Relaxed structures: Pb2HfTiO6

In Pb2HfTiO6, every Ti atom was replaced by Zr or Sn. Each began in the structure of Pb2HfTiO6, and the atoms and the lattice relaxed within its symmetry.

Pb2HfSnO6 (I4mm), held on the lattice of Pb2HfTiO6, relaxed in PBEsol (VASP):
{"group": "I4mm", "cell": {"a": 5.656, "c": 8.185}, "sites": [["Hf", "2a", 0, 0, 0.2765], ["O", "2a", 0, 0, 0.0351], ["O", "2a", 0, 0, 0.5352], ["O", "8c", 0.2495, 0.2495, 0.8035], ["Pb", "4b", 0, 0.5, 0.0025], ["Sn", "2a", 0, 0, 0.7783]]}

Pb2HfSnO6 (I4mm), held on the lattice of Pb2HfTiO6, relaxed in r2SCAN (VASP):
{"group": "I4mm", "cell": {"a": 5.678, "c": 8.233}, "sites": [["Hf", "2a", 0, 0, 0.2768], ["O", "2a", 0, 0, 0.0356], ["O", "2a", 0, 0, 0.5363], ["O", "8c", 0.2493, 0.2493, 0.8031], ["Pb", "4b", 0, 0.5, 0.0019], ["Sn", "2a", 0, 0, 0.7789]]}
